Relaxed structures: WTiSi3C5

In WTiSi3C5, one C atom in 20 (next to 1 Si and 3 Ti) was replaced by B or N. All runs used one cell of 40 atoms, in which the atoms and the lattice relaxed.

WTiSi3C5 (P3m1), relaxed in GAM (VASP):
{"group": "P3m1", "cell": {"a": 3.117, "c": 13.461}, "sites": [["C", "1a", 0, 0, 0.5353], ["C", "1a", 0, 0, 0.9397], ["C", "1b", "1/3", "2/3", 0.1656], ["C", "1b", "1/3", "2/3", 0.7549], ["C", "1c", "2/3", "1/3", 0.3504], ["Si", "1a", 0, 0, 0.3956], ["Si", "1a", 0, 0, 0.7944], ["Si", "1c", "2/3", "1/3", 0.2084], ["Ti", "1b", "1/3", "2/3", 0.5962], ["W", "1b", "1/3", "2/3", 0.0095]]}

WTiSi3C5 (P3m1), relaxed in HSE06 (our DFT code):
{"group": "P3m1", "cell": {"a": 3.121, "c": 13.432}, "sites": [["C", "1a", 0, 0, 0.351], ["C", "1b", "1/3", "2/3", 0.5371], ["C", "1b", "1/3", "2/3", 0.9398], ["C", "1c", "2/3", "1/3", 0.1643], ["C", "1c", "2/3", "1/3", 0.7537], ["Si", "1a", 0, 0, 0.2091], ["Si", "1b", "1/3", "2/3", 0.3963], ["Si", "1b", "1/3", "2/3", 0.7944], ["Ti", "1c", "2/3", "1/3", 0.5964], ["W", "1c", "2/3", "1/3", 0.008]]}

B substituting for C (next to 1 Si and 3 Ti) in WTiSi3C5 (P3m1), 1 in 20, relaxed in r2SCAN (our DFT code):
{"group": "P3m1", "cell": {"a": 6.275, "c": 13.495}, "sites": [["B", "1a", 0, 0, 0.5413], ["C", "1a", 0, 0, 0.9525], ["C", "1b", "1/3", "2/3", 0.3482], ["C", "1c", "2/3", "1/3", 0.1645], ["C", "1c", "2/3", "1/3", 0.7497], ["C", "3d", 0.0019, 0.5009, 0.5339], ["C", "3d", 0.166, 0.3321, 0.1613], ["C", "3d", 0.1665, 0.333, 0.7611], ["C", "3d", 0.3336, 0.1668, 0.3483], ["C", "3d", 0.5082, 0.0164, 0.9378], ["Si", "1a", 0, 0, 0.3945], ["Si", "1a", 0, 0, 0.7972], ["Si", "1b", "1/3", "2/3", 0.2074], ["Si", "3d", 0.0003, 0.5002, 0.3951], ["Si", "3d", 0.3343, 0.1672, 0.2084], ["Si", "3d", 0.5022, 0.0045, 0.7952], ["Ti", "1c", "2/3", "1/3", 0.5909], ["Ti", "3d", 0.1718, 0.3435, 0.6005], ["W", "1c", "2/3", "1/3", 0.0096], ["W", "3d", 0.1764, 0.3527, 0.0064]]}

B substituting for C (next to 1 Si and 3 Ti) in WTiSi3C5 (P3m1), 1 in 20, relaxed in PBEsol (our DFT code):
{"group": "P3m1", "cell": {"a": 6.253, "c": 13.474}, "sites": [["B", "1a", 0, 0, 0.5424], ["C", "1a", 0, 0, 0.9525], ["C", "1b", "1/3", "2/3", 0.3481], ["C", "1c", "2/3", "1/3", 0.1647], ["C", "1c", "2/3", "1/3", 0.7485], ["C", "3d", 0.0027, 0.5014, 0.5342], ["C", "3d", 0.166, 0.332, 0.1606], ["C", "3d", 0.1665, 0.333, 0.7611], ["C", "3d", 0.3333, 0.1667, 0.3485], ["C", "3d", 0.5085, 0.017, 0.9373], ["Si", "1a", 0, 0, 0.3949], ["Si", "1a", 0, 0, 0.7965], ["Si", "1b", "1/3", "2/3", 0.2071], ["Si", "3d", 0.0004, 0.5002, 0.3951], ["Si", "3d", 0.3341, 0.1671, 0.2084], ["Si", "3d", 0.5025, 0.0051, 0.7946], ["Ti", "1c", "2/3", "1/3", 0.5909], ["Ti", "3d", 0.1726, 0.3451, 0.6017], ["W", "1c", "2/3", "1/3", 0.0104], ["W", "3d", 0.1761, 0.3523, 0.0064]]}

B substituting for C (next to 1 Si and 3 Ti) in WTiSi3C5 (P3m1), 1 in 20, relaxed in GAM (VASP):
{"group": "P3m1", "cell": {"a": 6.251, "c": 13.509}, "sites": [["B", "1a", 0, 0, 0.5396], ["C", "1a", 0, 0, 0.9546], ["C", "1b", "1/3", "2/3", 0.3475], ["C", "1c", "2/3", "1/3", 0.1655], ["C", "1c", "2/3", "1/3", 0.7505], ["C", "3d", 0.0014, 0.5007, 0.5327], ["C", "3d", 0.1657, 0.3314, 0.163], ["C", "3d", 0.1666, 0.3332, 0.7611], ["C", "3d", 0.3338, 0.1669, 0.348], ["C", "3d", 0.508, 0.016, 0.9379], ["Si", "1a", 0, 0, 0.3931], ["Si", "1a", 0, 0, 0.7954], ["Si", "1b", "1/3", "2/3", 0.2056], ["Si", "3d", 0.0007, 0.5004, 0.3943], ["Si", "3d", 0.3346, 0.1673, 0.2083], ["Si", "3d", 0.5021, 0.0041, 0.7952], ["Ti", "1c", "2/3", "1/3", 0.5905], ["Ti", "3d", 0.1717, 0.3433, 0.5997], ["W", "1c", "2/3", "1/3", 0.0104], ["W", "3d", 0.1774, 0.3548, 0.0088]]}

B substituting for C (next to 1 Si and 3 Ti) in WTiSi3C5 (P3m1), 1 in 20, relaxed in HSE06 (our DFT code):
{"group": "P3m1", "cell": {"a": 6.261, "c": 13.46}, "sites": [["B", "1a", 0, 0, 0.5422], ["C", "1a", 0, 0, 0.9537], ["C", "1b", "1/3", "2/3", 0.3482], ["C", "1c", "2/3", "1/3", 0.1647], ["C", "1c", "2/3", "1/3", 0.7489], ["C", "3d", 0.0019, 0.5009, 0.5345], ["C", "3d", 0.166, 0.3319, 0.1609], ["C", "3d", 0.1665, 0.3331, 0.7609], ["C", "3d", 0.3335, 0.1667, 0.3485], ["C", "3d", 0.5086, 0.0173, 0.9379], ["Si", "1a", 0, 0, 0.3947], ["Si", "1a", 0, 0, 0.7967], ["Si", "1b", "1/3", "2/3", 0.2071], ["Si", "3d", 0.0004, 0.5002, 0.395], ["Si", "3d", 0.3344, 0.1672, 0.2085], ["Si", "3d", 0.5025, 0.0049, 0.7951], ["Ti", "1c", "2/3", "1/3", 0.5904], ["Ti", "3d", 0.1719, 0.3437, 0.6003], ["W", "1c", "2/3", "1/3", 0.0098], ["W", "3d", 0.1766, 0.3531, 0.0062]]}

N substituting for C (next to 1 Si and 3 Ti) in WTiSi3C5 (P3m1), 1 in 20, relaxed in r2SCAN (our DFT code):
{"group": "P3m1", "cell": {"a": 6.242, "c": 13.446}, "sites": [["C", "1a", 0, 0, 0.9294], ["C", "1b", "1/3", "2/3", 0.3521], ["C", "1c", "2/3", "1/3", 0.1646], ["C", "1c", "2/3", "1/3", 0.7599], ["C", "3d", 0.0142, 0.5071, 0.9418], ["C", "3d", 0.167, 0.334, 0.166], ["C", "3d", 0.1674, 0.3347, 0.7503], ["C", "3d", 0.3334, 0.1667, 0.3523], ["C", "3d", 0.5005, 0.001, 0.5378], ["N", "1a", 0, 0, 0.5305], ["Si", "1a", 0, 0, 0.3952], ["Si", "1a", 0, 0, 0.7891], ["Si", "1b", "1/3", "2/3", 0.2103], ["Si", "3d", 0.0004, 0.5002, 0.3975], ["Si", "3d", 0.0032, 0.5016, 0.7951], ["Si", "3d", 0.332, 0.166, 0.209], ["Ti", "1c", "2/3", "1/3", 0.6017], ["Ti", "3d", 0.1645, 0.329, 0.5943], ["W", "1c", "2/3", "1/3", 0.0095], ["W", "3d", 0.1581, 0.3163, 0.0085]]}

N substituting for C (next to 1 Si and 3 Ti) in WTiSi3C5 (P3m1), 1 in 20, relaxed in PBEsol (our DFT code):
{"group": "P3m1", "cell": {"a": 6.223, "c": 13.424}, "sites": [["C", "1a", 0, 0, 0.9302], ["C", "1b", "1/3", "2/3", 0.3521], ["C", "1c", "2/3", "1/3", 0.1638], ["C", "1c", "2/3", "1/3", 0.7595], ["C", "3d", 0.0134, 0.5067, 0.9415], ["C", "3d", 0.167, 0.3339, 0.1655], ["C", "3d", 0.1673, 0.3346, 0.75], ["C", "3d", 0.3336, 0.1668, 0.3523], ["C", "3d", 0.5006, 0.0012, 0.5383], ["N", "1a", 0, 0, 0.531], ["Si", "1a", 0, 0, 0.3952], ["Si", "1a", 0, 0, 0.789], ["Si", "1b", "1/3", "2/3", 0.2102], ["Si", "3d", 0.0005, 0.5002, 0.3976], ["Si", "3d", 0.0033, 0.5017, 0.7945], ["Si", "3d", 0.3322, 0.1661, 0.209], ["Ti", "1c", "2/3", "1/3", 0.6024], ["Ti", "3d", 0.1643, 0.3286, 0.5948], ["W", "1c", "2/3", "1/3", 0.0094], ["W", "3d", 0.159, 0.318, 0.0089]]}

N substituting for C (next to 1 Si and 3 Ti) in WTiSi3C5 (P3m1), 1 in 20, relaxed in GAM (VASP):
{"group": "P3m1", "cell": {"a": 6.221, "c": 13.441}, "sites": [["C", "1a", 0, 0, 0.9263], ["C", "1b", "1/3", "2/3", 0.3519], ["C", "1c", "2/3", "1/3", 0.1658], ["C", "1c", "2/3", "1/3", 0.7611], ["C", "3d", 0.0166, 0.5083, 0.943], ["C", "3d", 0.1673, 0.3347, 0.1672], ["C", "3d", 0.1679, 0.3357, 0.751], ["C", "3d", 0.3336, 0.1668, 0.3514], ["C", "3d", 0.5004, 0.0009, 0.5368], ["N", "1a", 0, 0, 0.5294], ["Si", "1a", 0, 0, 0.3938], ["Si", "1a", 0, 0, 0.7873], ["Si", "1b", "1/3", "2/3", 0.2107], ["Si", "3d", 0.0031, 0.5015, 0.7954], ["Si", "3d", 0.3312, 0.1656, 0.2074], ["Si", "3d", 0.5, 0.0001, 0.3967], ["Ti", "1c", "2/3", "1/3", 0.6017], ["Ti", "3d", 0.165, 0.3301, 0.5945], ["W", "1c", "2/3", "1/3", 0.0124], ["W", "3d", 0.1554, 0.3108, 0.0099]]}

N substituting for C (next to 1 Si and 3 Ti) in WTiSi3C5 (P3m1), 1 in 20, relaxed in HSE06 (our DFT code):
{"group": "P3m1", "cell": {"a": 6.225, "c": 13.413}, "sites": [["C", "1a", 0, 0, 0.9281], ["C", "1b", "1/3", "2/3", 0.3524], ["C", "1c", "2/3", "1/3", 0.1641], ["C", "1c", "2/3", "1/3", 0.7607], ["C", "3d", 0.018, 0.509, 0.9422], ["C", "3d", 0.167, 0.334, 0.166], ["C", "3d", 0.1675, 0.3351, 0.7492], ["C", "3d", 0.3337, 0.1668, 0.3525], ["C", "3d", 0.5006, 0.0012, 0.5385], ["N", "1a", 0, 0, 0.5311], ["Si", "1a", 0, 0, 0.395], ["Si", "1a", 0, 0, 0.7886], ["Si", "1b", "1/3", "2/3", 0.2105], ["Si", "3d", 0.0003, 0.5002, 0.3974], ["Si", "3d", 0.0035, 0.5018, 0.7949], ["Si", "3d", 0.3315, 0.1658, 0.209], ["Ti", "1c", "2/3", "1/3", 0.6023], ["Ti", "3d", 0.1645, 0.329, 0.5942], ["W", "1c", "2/3", "1/3", 0.0099], ["W", "3d", 0.1572, 0.3143, 0.0084]]}
